Relaxed structures: KNaPb2Br6

One point defect at a time was put into KNaPb2Br6: Na-on-Pb antisite (site 1 of 2); Pb vacancy (site 2 of 2); Br-on-Pb antisite (site 2 of 2). The perfect cell has 30 atoms. Its lattice was held, and the atoms relaxed.

A neutral Na-on-Pb antisite (site 1 of 2) in KNaPb2Br6 (R3), 30-atom cell, spin-polarized, relaxed in r2SCAN:
30
Lattice="-3.8951 6.7465 0 7.7902 0 0 0 0 -20.599" pbc="T T T"
Pb 3.895 2.249 -19.823
Br 2.423 0.055 -18.301
Br 6.531 2.071 -18.301
Br 2.731 4.62 -18.301
Na 0 4.498 -16.985
Pb 0 0 -16.449
Br 0.922 2.408 -14.927
Br -2.271 4.744 -14.927
Br 1.349 6.341 -14.927
K 3.895 2.249 -13.643
Pb 0 4.498 -12.859
Br 2.747 0.041 -11.374
Br 6.381 2.359 -11.374
Br 2.557 4.346 -11.374
Na 0 0 -9.937
Pb 3.895 2.249 -9.414
Br 5.536 0.376 -7.969
Br 1.453 1.764 -7.969
Br 4.696 4.606 -7.969
K 0 4.498 -6.982
Na 0 0 -5.891
Br -1.149 2.412 -4.545
Br 2.381 4.546 -4.545
Br -1.232 6.536 -4.545
Na 3.895 2.249 -3.319
Pb 0 4.498 -2.876
Br 4.751 0.142 -1.157
Br 1.643 2.561 -1.157
Br 5.292 4.043 -1.157
K 0 0 -0.088

A neutral Na-on-Pb antisite (site 1 of 2) in KNaPb2Br6 (R3), 30-atom cell, spin-polarized, relaxed in PBEsol:
30
Lattice="-3.8727 6.7077 0 7.7454 0 0 0 0 -20.3176" pbc="T T T"
Pb 3.873 2.236 -19.544
Br 2.389 0.081 -18.04
Br 6.481 2.028 -18.04
Br 2.748 4.599 -18.04
Na 0 4.472 -16.776
Pb 0 0 -16.217
Br 0.889 2.4 -14.709
Br -2.239 4.738 -14.709
Br 1.35 6.278 -14.709
K 3.873 2.236 -13.495
Pb 0 4.472 -12.683
Br 2.779 0.059 -11.211
Br 6.305 2.377 -11.211
Br 2.535 4.272 -11.211
Na 0 0 -9.826
Pb 3.873 2.236 -9.294
Br 5.515 0.376 -7.865
Br 1.441 1.744 -7.865
Br 4.662 4.588 -7.865
K 0 4.472 -6.913
Na 0 0 -5.788
Br -1.139 2.418 -4.493
Br 2.349 4.512 -4.493
Br -1.209 6.486 -4.493
Na 3.873 2.236 -3.287
Pb 0 4.472 -2.822
Br 4.707 0.141 -1.125
Br 1.641 2.56 -1.125
Br 5.269 4.006 -1.125
K 0 0 -0.11

A neutral Pb vacancy (site 2 of 2) in KNaPb2Br6 (R3), 30-atom cell, spin-polarized, relaxed in r2SCAN:
29
Lattice="-3.8951 6.7465 0 7.7902 0 0 0 0 -20.599" pbc="T T T"
K 0 0 -19.95
Pb 3.895 2.249 -19.699
Br 2.668 0.215 -17.992
Br 6.27 2.203 -17.992
Br 2.747 4.329 -17.992
Na 0 4.498 -17.002
K 3.895 2.249 -15.625
Br 0.741 2.42 -14.559
Br -2.17 4.894 -14.559
Br 1.428 6.179 -14.559
Pb 0 4.498 -13.007
Br -1.25 2.612 -11.342
Br 2.258 4.358 -11.342
Br -1.008 6.523 -11.342
Na 0 0 -10.152
Pb 3.895 2.249 -9.63
Br 5.545 0.375 -8.149
Br 1.447 1.757 -8.149
Br 4.693 4.615 -8.149
K 0 4.498 -6.989
Pb 0 0 -5.873
Br -1.204 2.378 -4.625
Br 2.438 4.514 -4.625
Br -1.233 6.6 -4.625
Na 3.895 2.249 -3.13
Pb 0 4.498 -2.574
Br 4.998 0.131 -1.214
Br 1.51 2.353 -1.214
Br 5.178 4.263 -1.214

A neutral Pb vacancy (site 2 of 2) in KNaPb2Br6 (R3), 30-atom cell, spin-polarized, relaxed in PBEsol:
29
Lattice="-3.8727 6.7077 0 7.7454 0 0 0 0 -20.3176" pbc="T T T"
K 0 0 -19.705
Pb 3.873 2.236 -19.445
Br 2.643 0.25 -17.759
Br 6.207 2.164 -17.759
Br 2.768 4.294 -17.759
Na 0 4.472 -16.72
K 3.873 2.236 -15.35
Br 0.694 2.374 -14.424
Br -2.164 4.919 -14.424
Br 1.469 6.122 -14.424
Pb 0 4.472 -12.846
Br -1.325 2.594 -11.134
Br 2.288 4.263 -11.134
Br -0.964 6.558 -11.134
Na 0 0 -10.049
Pb 3.873 2.236 -9.53
Br 5.536 0.384 -7.985
Br 1.437 1.722 -7.985
Br 4.645 4.602 -7.985
K 0 4.472 -6.952
Pb 0 0 -5.863
Br -1.141 2.384 -4.54
Br 2.379 4.528 -4.54
Br -1.238 6.504 -4.54
Na 3.873 2.236 -3.133
Pb 0 4.472 -2.584
Br 4.902 0.126 -1.17
Br 1.531 2.399 -1.17
Br 5.185 4.182 -1.17

A neutral Br-on-Pb antisite (site 2 of 2) in KNaPb2Br6 (R3), 30-atom cell, relaxed in r2SCAN:
30
Lattice="-3.8951 6.7465 0 7.7902 0 0 0 0 -20.599" pbc="T T T"
K 3.982 6.335 -20.103
Pb 4.011 1.876 -19.9
Br -0.796 6.161 -18.866
Br -1.08 1.928 -18.097
Br 2.863 3.783 -18.134
Na 0.31 4.511 -16.807
Br 0.194 0.144 -16.674
Br -2.434 5.183 -15.308
Br 1.204 6.523 -14.64
Br 0.44 2.726 -14.504
K 3.669 2.617 -13.971
Pb -0.055 4.883 -12.781
Br 2.425 0.506 -11.45
Br 6.048 2.56 -11.339
Br 2.423 4.588 -11.307
Na 7.594 0.274 -10.048
Pb 3.77 2.363 -9.517
Br 4.728 4.809 -8.097
Br 5.411 0.408 -7.967
Br 1.264 1.854 -7.878
K -0.082 4.564 -6.89
Pb 3.864 6.73 -5.913
Br -1.187 2.4 -4.598
Br 2.409 4.365 -4.629
Br -1.285 6.451 -4.458
Na 3.941 2.143 -3.279
Pb 0.112 4.366 -2.625
Br 5.286 0.043 -1.503
Br 1.703 2.143 -1.175
Br 5.294 3.961 -1.243

A neutral Br-on-Pb antisite (site 2 of 2) in KNaPb2Br6 (R3), 30-atom cell, relaxed in PBEsol:
30
Lattice="-3.8727 6.7077 0 7.7454 0 0 0 0 -20.3176" pbc="T T T"
K 3.983 6.324 -19.933
Pb 4.019 1.874 -19.607
Br -0.872 6.191 -18.543
Br 2.93 3.857 -17.901
Br 6.681 1.82 -17.816
Na 0.375 4.526 -16.586
Br 0.204 0.101 -16.372
Br -2.369 5.111 -15.021
Br 1.241 6.483 -14.399
Br 0.417 2.689 -14.338
K 3.615 2.575 -13.772
Pb -0.119 4.842 -12.629
Br 2.412 0.496 -11.297
Br 5.975 2.569 -11.217
Br 2.336 4.504 -11.109
Na 7.513 0.271 -9.958
Pb 3.719 2.359 -9.393
Br 4.684 4.798 -8.015
Br 5.392 0.435 -7.837
Br 1.254 1.84 -7.777
K -0.091 4.547 -6.836
Pb 3.831 6.686 -5.859
Br 2.389 4.358 -4.594
Br -1.155 2.386 -4.54
Br -1.297 6.376 -4.389
Na 3.923 2.131 -3.255
Pb 0.122 4.336 -2.616
Br 5.207 0.044 -1.464
Br 1.741 2.186 -1.152
Br 5.329 3.897 -1.192
